Relaxed structures: ZnHgSeTe

Biaxial strain was applied to ZnHgSeTe in the (001) plane. Positive strain is tensile. Indices refer to the conventional cell of the ordered crystal (Cm). On the hexagonal axes of the simpler crystal in which Se and Te aren't told apart, (001) is of the type {0001}. The atoms and the rest of the lattice relaxed, so that the only stress is the imposed one.

ZnHgSeTe (P3m1), relaxed in r2SCAN (our DFT code):
{"group": "P3m1", "cell": {"a": 4.322, "c": 14.312}, "sites": [["Hg", "1c", "2/3", "1/3", 0.0191], ["Hg", "1c", "2/3", "1/3", 0.4897], ["Se", "1a", 0, 0, 0.4213], ["Se", "1c", "2/3", "1/3", 0.2035], ["Te", "1a", 0, 0, 0.9323], ["Te", "1c", "2/3", "1/3", 0.6865], ["Zn", "1a", 0, 0, 0.25], ["Zn", "1a", 0, 0, 0.7477]]}

ZnHgSeTe (P3m1), relaxed in PBEsol (our DFT code):
{"group": "P3m1", "cell": {"a": 4.292, "c": 14.177}, "sites": [["Hg", "1a", 0, 0, 0.0189], ["Hg", "1a", 0, 0, 0.4894], ["Se", "1a", 0, 0, 0.2036], ["Se", "1b", "1/3", "2/3", 0.4218], ["Te", "1a", 0, 0, 0.6865], ["Te", "1b", "1/3", "2/3", 0.9326], ["Zn", "1b", "1/3", "2/3", 0.2495], ["Zn", "1b", "1/3", "2/3", 0.7477]]}

ZnHgSeTe (P3m1), -3% biaxial strain in the (001) plane, relaxed in r2SCAN (our DFT code):
{"group": "Cm", "cell": {"a": 7.261, "b": 4.192, "c": 14.612, "beta": 90.0}, "sites": [["Hg", "2a", 0.3332, 0, 0.9776], ["Hg", "2a", 0.3334, 0, 0.5066], ["Se", "2a", 0.1667, 0.5, 0.5817], ["Se", "2a", 0.3334, 0, 0.7986], ["Te", "2a", 0.1666, 0.5, 0.0707], ["Te", "2a", 0.3333, 0, 0.3157], ["Zn", "2a", 0.1667, 0.5, 0.2502], ["Zn", "2a", 0.1667, 0.5, 0.7489]]}

ZnHgSeTe (P3m1), -3% biaxial strain in the (001) plane, relaxed in PBEsol (our DFT code):
{"group": "Cm", "cell": {"a": 7.209, "b": 4.164, "c": 14.486, "beta": 90.0}, "sites": [["Hg", "2a", 0.1666, 0.5, 0.5069], ["Hg", "2a", 0.1668, 0.5, 0.9777], ["Se", "2a", 0.1667, 0.5, 0.7985], ["Se", "2a", 0.3332, 0, 0.5811], ["Te", "2a", 0.1667, 0.5, 0.3159], ["Te", "2a", 0.3334, 0, 0.0704], ["Zn", "2a", 0.3333, 0, 0.2502], ["Zn", "2a", 0.3333, 0, 0.7492]]}

ZnHgSeTe (P3m1), -1.5% biaxial strain in the (001) plane, relaxed in r2SCAN (our DFT code):
{"group": "Cm", "cell": {"a": 7.373, "b": 4.257, "c": 14.46, "beta": 90.0}, "sites": [["Hg", "2a", 0.3333, 0, 0.9792], ["Hg", "2a", 0.3333, 0, 0.5085], ["Se", "2a", 0.1667, 0.5, 0.5802], ["Se", "2a", 0.3333, 0, 0.7975], ["Te", "2a", 0.1666, 0.5, 0.0692], ["Te", "2a", 0.3334, 0, 0.3146], ["Zn", "2a", 0.1667, 0.5, 0.7495], ["Zn", "2a", 0.1667, 0.5, 0.2513]]}

ZnHgSeTe (P3m1), -1.5% biaxial strain in the (001) plane, relaxed in PBEsol (our DFT code):
{"group": "Cm", "cell": {"a": 7.32, "b": 4.228, "c": 14.329, "beta": 90.0}, "sites": [["Hg", "2a", 0.1666, 0.5, 0.5088], ["Hg", "2a", 0.1669, 0.5, 0.9794], ["Se", "2a", 0.1667, 0.5, 0.7974], ["Se", "2a", 0.3332, 0, 0.5796], ["Te", "2a", 0.1666, 0.5, 0.3147], ["Te", "2a", 0.3334, 0, 0.0689], ["Zn", "2a", 0.3332, 0, 0.2513], ["Zn", "2a", 0.3333, 0, 0.7499]]}

ZnHgSeTe (P3m1), +1.5% biaxial strain in the (001) plane, relaxed in r2SCAN (our DFT code):
{"group": "P3m1", "cell": {"a": 4.387, "c": 14.173}, "sites": [["Hg", "1c", "2/3", "1/3", 0.0174], ["Hg", "1c", "2/3", "1/3", 0.4879], ["Se", "1b", "1/3", "2/3", 0.4226], ["Se", "1c", "2/3", "1/3", 0.2043], ["Te", "1b", "1/3", "2/3", 0.9337], ["Te", "1c", "2/3", "1/3", 0.6874], ["Zn", "1b", "1/3", "2/3", 0.2497], ["Zn", "1b", "1/3", "2/3", 0.7469]]}

ZnHgSeTe (P3m1), +1.5% biaxial strain in the (001) plane, relaxed in PBEsol (our DFT code):
{"group": "Cm", "cell": {"a": 7.543, "b": 4.357, "c": 14.03, "beta": 90.0}, "sites": [["Hg", "2a", 0.1666, 0.5, 0.5125], ["Hg", "2a", 0.1667, 0.5, 0.9828], ["Se", "2a", 0.1667, 0.5, 0.7954], ["Se", "2a", 0.3332, 0, 0.5768], ["Te", "2a", 0.1668, 0.5, 0.3125], ["Te", "2a", 0.3333, 0, 0.0658], ["Zn", "2a", 0.3334, 0, 0.2533], ["Zn", "2a", 0.3334, 0, 0.751]]}

ZnHgSeTe (P3m1), +3% biaxial strain in the (001) plane, relaxed in r2SCAN (our DFT code):
{"group": "Cm", "cell": {"a": 7.71, "b": 4.452, "c": 14.038, "beta": 90.0}, "sites": [["Hg", "2a", 0.1666, 0.5, 0.5138], ["Hg", "2a", 0.1667, 0.5, 0.9843], ["Se", "2a", 0.1666, 0.5, 0.7949], ["Se", "2a", 0.3333, 0, 0.576], ["Te", "2a", 0.1667, 0.5, 0.3117], ["Te", "2a", 0.3334, 0, 0.0649], ["Zn", "2a", 0.3333, 0, 0.7505], ["Zn", "2a", 0.3333, 0, 0.2539]]}

ZnHgSeTe (P3m1), +3% biaxial strain in the (001) plane, relaxed in PBEsol (our DFT code):
{"group": "Cm", "cell": {"a": 7.655, "b": 4.422, "c": 13.889, "beta": 90.0}, "sites": [["Hg", "2a", 0.1666, 0.5, 0.5142], ["Hg", "2a", 0.1668, 0.5, 0.9845], ["Se", "2a", 0.1667, 0.5, 0.7945], ["Se", "2a", 0.3332, 0, 0.5755], ["Te", "2a", 0.1667, 0.5, 0.3115], ["Te", "2a", 0.3333, 0, 0.0644], ["Zn", "2a", 0.3333, 0, 0.2541], ["Zn", "2a", 0.3334, 0, 0.7513]]}

ZnHgSeTe (P3m1), +3% biaxial strain in the (001) plane, relaxed in rev-vdW-DF2 (CP2K):
{"group": "Cm", "cell": {"a": 7.805, "b": 4.505, "c": 14.212, "beta": 90.0}, "sites": [["Hg", "2a", 0.3335, 0, 0.4855], ["Hg", "2a", 0.3337, 0, 0.0169], ["Se", "2a", 0.1667, 0.5, 0.4231], ["Se", "2a", 0.3334, 0, 0.206], ["Te", "2a", 0.1668, 0.5, 0.9355], ["Te", "2a", 0.333, 0, 0.6885], ["Zn", "2a", 0.1662, 0.5, 0.7468], ["Zn", "2a", 0.1666, 0.5, 0.2477]]}

ZnHgSeTe (P3m1), +3% biaxial strain in the (001) plane, other dimensions held, relaxed in r2SCAN (our DFT code):
{"group": "Cm", "cell": {"a": 7.71, "b": 4.452, "c": 14.321, "beta": 90.0}, "sites": [["Hg", "2a", 0.1666, 0.5, 0.5125], ["Hg", "2a", 0.1667, 0.5, 0.9835], ["Se", "2a", 0.1667, 0.5, 0.7964], ["Se", "2a", 0.3333, 0, 0.5771], ["Te", "2a", 0.1667, 0.5, 0.3125], ["Te", "2a", 0.3334, 0, 0.0657], ["Zn", "2a", 0.3333, 0, 0.7495], ["Zn", "2a", 0.3333, 0, 0.2528]]}

ZnHgSeTe (P3m1), +3% biaxial strain in the (001) plane, other dimensions held, relaxed in PBEsol (our DFT code):
{"group": "Cm", "cell": {"a": 7.655, "b": 4.422, "c": 14.176, "beta": 90.03}, "sites": [["Hg", "2a", 0.1665, 0.5, 0.5128], ["Hg", "2a", 0.1667, 0.5, 0.9839], ["Se", "2a", 0.1667, 0.5, 0.7962], ["Se", "2a", 0.3332, 0, 0.5764], ["Te", "2a", 0.1667, 0.5, 0.3123], ["Te", "2a", 0.3333, 0, 0.0652], ["Zn", "2a", 0.3333, 0, 0.253], ["Zn", "2a", 0.3334, 0, 0.7502]]}
